Relaxed structures: CrCo4

Films of CrCo4 with (001) faces were cut to different thicknesses. Each has the bulk's composition, and bare surfaces. The in-plane lattice was held at the bulk's, and all atoms relaxed.

The (001) surface of CrCo4 (I4/m), 3.4 Å film, spin-polarized, relaxed in PBEsol (doubtful: the cells may differ in a second way, such as a distortion that only some of them made, so their differences needn't come from the stated change):
10
Lattice="5.4747 0 0 0 5.4747 0 0 0 14.7191" pbc="T T F"
Cr 2.737 2.737 6.211
Co 3.866 0.004 6.463
Co 0.004 1.608 6.463
Co 5.471 3.866 6.463
Co 1.608 5.471 6.463
Co 2.734 1.129 8.257
Co 1.129 2.741 8.257
Co 4.346 2.734 8.257
Co 2.741 4.346 8.257
Cr 0 0 8.508

The (001) surface of CrCo4 (I4/m), 3.4 Å film, spin-polarized, relaxed in r2SCAN:
10
Lattice="5.6319 0 0 0 5.6319 0 0 0 14.7191" pbc="T T F"
Cr 2.816 2.816 6.091
Co 4.014 0.42 6.592
Co 0.42 1.618 6.592
Co 5.211 4.014 6.592
Co 1.618 5.211 6.592
Co 2.396 1.198 8.127
Co 4.434 2.396 8.127
Co 1.198 3.236 8.127
Co 3.236 4.434 8.127
Cr 0 0 8.629

The (001) surface of CrCo4 (I4/m), 5.2 Å film, spin-polarized, relaxed in PBEsol (doubtful):
15
Lattice="5.4747 0 0 0 5.4747 0 0 0 16.4382" pbc="T T F"
Co 3.843 0.493 6.535
Co 0.493 1.632 6.535
Cr 2.737 2.737 6.466
Co 4.982 3.843 6.535
Co 1.632 4.982 6.535
Cr 0 0 8.219
Co 2.22 1.094 8.219
Co 4.381 2.22 8.219
Co 1.094 3.255 8.219
Co 3.255 4.381 8.219
Co 3.843 0.493 9.904
Co 0.493 1.632 9.904
Co 4.982 3.843 9.904
Co 1.632 4.982 9.904
Cr 2.737 2.737 9.972

The (001) surface of CrCo4 (I4/m), 5.2 Å film, spin-polarized, relaxed in r2SCAN (doubtful):
15
Lattice="5.6319 0 0 0 5.6319 0 0 0 16.4382" pbc="T T F"
Cr 2.816 2.816 6.095
Co 3.945 0.452 6.546
Co 0.452 1.687 6.546
Co 5.18 3.945 6.546
Co 1.687 5.18 6.546
Cr 0 0 8.219
Co 2.3 1.212 8.219
Co 4.42 2.3 8.219
Co 1.212 3.332 8.219
Co 3.332 4.42 8.219
Co 3.945 0.452 9.892
Co 0.452 1.687 9.892
Co 5.18 3.945 9.892
Co 1.687 5.18 9.892
Cr 2.816 2.816 10.343

The (001) surface of CrCo4 (I4/m), 6.9 Å film, spin-polarized, relaxed in PBEsol (doubtful):
20
Lattice="5.4747 0 0 0 5.4747 0 0 0 18.1574" pbc="T T F"
Cr 2.737 2.737 6.501
Co 3.849 0.504 6.55
Co 0.504 1.626 6.55
Co 4.971 3.849 6.55
Co 1.626 4.971 6.55
Cr 0 0 8.214
Co 2.211 1.092 8.191
Co 4.383 2.211 8.191
Co 1.092 3.264 8.191
Co 3.264 4.383 8.191
Cr 2.737 2.737 9.943
Co 3.829 0.527 9.966
Co 0.527 1.646 9.966
Co 4.948 3.829 9.966
Co 1.646 4.948 9.966
Co 2.233 1.111 11.607
Co 4.364 2.233 11.607
Co 1.111 3.241 11.607
Co 3.241 4.364 11.607
Cr 0 0 11.657

The (001) surface of CrCo4 (I4/m), 6.9 Å film, spin-polarized, relaxed in r2SCAN (doubtful):
20
Lattice="5.6319 0 0 0 5.6319 0 0 0 18.1574" pbc="T T F"
Cr 2.816 2.816 6.253
Co 3.958 0.476 6.51
Co 0.476 1.673 6.51
Co 5.156 3.958 6.51
Co 1.673 5.156 6.51
Cr 0 0 8.217
Co 2.276 1.123 8.198
Co 4.509 2.276 8.198
Co 1.123 3.356 8.198
Co 3.356 4.509 8.198
Cr 2.816 2.816 9.94
Co 3.938 0.54 9.959
Co 0.54 1.693 9.959
Co 5.092 3.938 9.959
Co 1.693 5.092 9.959
Co 2.34 1.143 11.647
Co 4.489 2.34 11.647
Co 1.143 3.292 11.647
Co 3.292 4.489 11.647
Cr 0 0 11.904
